Relaxed structures: LaZnSbS

In LaZnSbS, one Sb atom in 8 was replaced by P or Te. All runs used one cell of 32 atoms, in which the atoms and the lattice relaxed.

LaZnSbS (R-3m), relaxed in r2SCAN+SOC:
{"group": "R-3m", "cell": {"a": 4.613, "c": 35.199}, "sites": [["La", "6c", 0, 0, 0.1127], ["S", "6c", 0, 0, 0.1967], ["Sb", "6c", 0, 0, 0.3828], ["Zn", "6c", 0, 0, 0.3041]]}

LaZnSbS (R-3m), relaxed in HSE06:
{"group": "R-3m", "cell": {"a": 4.606, "c": 35.239}, "sites": [["La", "6c", 0, 0, 0.1132], ["S", "6c", 0, 0, 0.1966], ["Sb", "6c", 0, 0, 0.3835], ["Zn", "6c", 0, 0, 0.3042]]}

LaZnSbS (R-3m), relaxed in revPBE0+SOC:
{"group": "R-3m", "cell": {"a": 4.624, "c": 35.519}, "sites": [["La", "6c", 0, 0, 0.1133], ["S", "6c", 0, 0, 0.1966], ["Sb", "6c", 0, 0, 0.3835], ["Zn", "6c", 0, 0, 0.3044]]}

P substituting for Sb in LaZnSbS (R-3m), 1 in 8, relaxed in r2SCAN:
{"group": "R3m", "cell": {"a": 9.156, "c": 35.067}, "sites": [["La", "3a", 0, 0, 0.3882], ["La", "3a", 0, 0, 0.6118], ["La", "9b", 0.0002, 0.5001, 0.6111], ["La", "9b", 0.1667, 0.3334, 0.7206], ["P", "3a", 0, 0, 0.8834], ["S", "3a", 0, 0, 0.3028], ["S", "3a", 0, 0, 0.6958], ["S", "9b", 0.1675, 0.335, 0.6359], ["S", "9b", 0.1676, 0.3353, 0.0295], ["Sb", "3a", 0, 0, 0.1169], ["Sb", "9b", 0.1672, 0.3344, 0.2153], ["Sb", "9b", 0.1693, 0.3387, 0.4514], ["Zn", "3a", 0, 0, 0.1965], ["Zn", "3a", 0, 0, 0.8117], ["Zn", "9b", 0.1676, 0.3351, 0.1368], ["Zn", "9b", 0.179, 0.358, 0.5304]]}

P substituting for Sb in LaZnSbS (R-3m), 1 in 8, relaxed in PBEsol:
{"group": "R3m", "cell": {"a": 9.078, "c": 34.254}, "sites": [["La", "3a", 0, 0, 0.3882], ["La", "3a", 0, 0, 0.6118], ["La", "9b", 0.0007, 0.5004, 0.6109], ["La", "9b", 0.1668, 0.3336, 0.7204], ["P", "3a", 0, 0, 0.8849], ["S", "3a", 0, 0, 0.3027], ["S", "3a", 0, 0, 0.6959], ["S", "9b", 0.1672, 0.3345, 0.636], ["S", "9b", 0.1677, 0.3354, 0.0293], ["Sb", "3a", 0, 0, 0.1162], ["Sb", "9b", 0.1675, 0.3349, 0.2156], ["Sb", "9b", 0.17, 0.3399, 0.4508], ["Zn", "3a", 0, 0, 0.1971], ["Zn", "3a", 0, 0, 0.8121], ["Zn", "9b", 0.1678, 0.3355, 0.1358], ["Zn", "9b", 0.1793, 0.3586, 0.5315]]}

P substituting for Sb in LaZnSbS (R-3m), 1 in 8, relaxed in r2SCAN+SOC:
{"group": "R3m", "cell": {"a": 9.167, "c": 35.018}, "sites": [["La", "3a", 0, 0, 0.3881], ["La", "3a", 0, 0, 0.6117], ["La", "9b", 0.0003, 0.5001, 0.611], ["La", "9b", 0.1667, 0.3334, 0.7205], ["P", "3a", 0, 0, 0.8832], ["S", "3a", 0, 0, 0.3027], ["S", "3a", 0, 0, 0.6959], ["S", "9b", 0.1675, 0.3349, 0.6358], ["S", "9b", 0.1676, 0.3352, 0.0296], ["Sb", "3a", 0, 0, 0.117], ["Sb", "9b", 0.1672, 0.3343, 0.2151], ["Sb", "9b", 0.1694, 0.3388, 0.4515], ["Zn", "3a", 0, 0, 0.1964], ["Zn", "3a", 0, 0, 0.8117], ["Zn", "9b", 0.1677, 0.3353, 0.1369], ["Zn", "9b", 0.1792, 0.3584, 0.5306]]}

P substituting for Sb in LaZnSbS (R-3m), 1 in 8, relaxed in HSE06:
{"group": "R3m", "cell": {"a": 9.161, "c": 35.018}, "sites": [["La", "3a", 0, 0, 0.3877], ["La", "3a", 0, 0, 0.6123], ["La", "9b", 0.1667, 0.3334, 0.945], ["La", "9b", 0.1667, 0.3335, 0.7202], ["P", "3a", 0, 0, 0.8836], ["S", "3a", 0, 0, 0.303], ["S", "3a", 0, 0, 0.6957], ["S", "9b", 0.1675, 0.3351, 0.636], ["S", "9b", 0.1676, 0.3353, 0.0295], ["Sb", "3a", 0, 0, 0.1163], ["Sb", "9b", 0.1672, 0.3344, 0.2158], ["Sb", "9b", 0.1693, 0.3387, 0.4509], ["Zn", "3a", 0, 0, 0.1962], ["Zn", "3a", 0, 0, 0.8113], ["Zn", "9b", 0.1675, 0.3349, 0.1368], ["Zn", "9b", 0.1783, 0.3566, 0.5304]]}

P substituting for Sb in LaZnSbS (R-3m), 1 in 8, relaxed in revPBE0+SOC:
{"group": "R3m", "cell": {"a": 9.202, "c": 35.266}, "sites": [["La", "3a", 0, 0, 0.3877], ["La", "3a", 0, 0, 0.6123], ["La", "9b", 0.0001, 0.5001, 0.6131], ["La", "9b", 0.0004, 0.5002, 0.3883], ["P", "3a", 0, 0, 0.1168], ["S", "3a", 0, 0, 0.3042], ["S", "3a", 0, 0, 0.697], ["S", "9b", 0.0019, 0.501, 0.6974], ["S", "9b", 0.0019, 0.501, 0.3037], ["Sb", "3a", 0, 0, 0.8836], ["Sb", "9b", 0.0011, 0.5005, 0.1175], ["Sb", "9b", 0.005, 0.5025, 0.8823], ["Zn", "3a", 0, 0, 0.1888], ["Zn", "3a", 0, 0, 0.8038], ["Zn", "9b", 0.0015, 0.5008, 0.1964], ["Zn", "9b", 0.0234, 0.5117, 0.8032]]}

Te substituting for Sb in LaZnSbS (R-3m), 1 in 8, relaxed in r2SCAN:
{"group": "R3m", "cell": {"a": 9.287, "c": 34.897}, "sites": [["La", "3a", 0, 0, 0.3882], ["La", "3a", 0, 0, 0.6127], ["La", "9b", 0.1672, 0.3344, 0.721], ["La", "9b", 0.1674, 0.3348, 0.9467], ["S", "3a", 0, 0, 0.3037], ["S", "3a", 0, 0, 0.6975], ["S", "9b", 0.1671, 0.3342, 0.0307], ["S", "9b", 0.1672, 0.3344, 0.6365], ["Sb", "3a", 0, 0, 0.1169], ["Sb", "9b", 0.0006, 0.5003, 0.118], ["Sb", "9b", 0.0023, 0.5012, 0.8835], ["Te", "3a", 0, 0, 0.8823], ["Zn", "3a", 0, 0, 0.1954], ["Zn", "3a", 0, 0, 0.7987], ["Zn", "9b", 0.0034, 0.5017, 0.8035], ["Zn", "9b", 0.0232, 0.5116, 0.1951]]}

Te substituting for Sb in LaZnSbS (R-3m), 1 in 8, relaxed in PBEsol:
{"group": "R3m", "cell": {"a": 9.193, "c": 34.166}, "sites": [["La", "3a", 0, 0, 0.3873], ["La", "3a", 0, 0, 0.6118], ["La", "9b", 0.001, 0.5005, 0.6124], ["La", "9b", 0.0015, 0.5007, 0.3866], ["S", "3a", 0, 0, 0.3025], ["S", "3a", 0, 0, 0.6963], ["S", "9b", 0.0008, 0.5004, 0.3026], ["S", "9b", 0.001, 0.5005, 0.6969], ["Sb", "3a", 0, 0, 0.8837], ["Sb", "9b", 0.1672, 0.3343, 0.216], ["Sb", "9b", 0.1678, 0.3356, 0.4491], ["Te", "3a", 0, 0, 0.1177], ["Zn", "3a", 0, 0, 0.203], ["Zn", "3a", 0, 0, 0.8039], ["Zn", "9b", 0.168, 0.336, 0.5304], ["Zn", "9b", 0.1762, 0.3523, 0.1373]]}

Te substituting for Sb in LaZnSbS (R-3m), 1 in 8, relaxed in r2SCAN+SOC:
{"group": "R3m", "cell": {"a": 9.288, "c": 34.893}, "sites": [["La", "3a", 0, 0, 0.3882], ["La", "3a", 0, 0, 0.6127], ["La", "9b", 0.1672, 0.3344, 0.721], ["La", "9b", 0.1674, 0.3349, 0.9467], ["S", "3a", 0, 0, 0.3037], ["S", "3a", 0, 0, 0.6975], ["S", "9b", 0.1671, 0.3342, 0.0307], ["S", "9b", 0.1672, 0.3344, 0.6365], ["Sb", "3a", 0, 0, 0.1169], ["Sb", "9b", 0.0006, 0.5003, 0.118], ["Sb", "9b", 0.0023, 0.5012, 0.8835], ["Te", "3a", 0, 0, 0.8823], ["Zn", "3a", 0, 0, 0.1954], ["Zn", "3a", 0, 0, 0.7987], ["Zn", "9b", 0.0034, 0.5017, 0.8035], ["Zn", "9b", 0.0234, 0.5117, 0.1951]]}
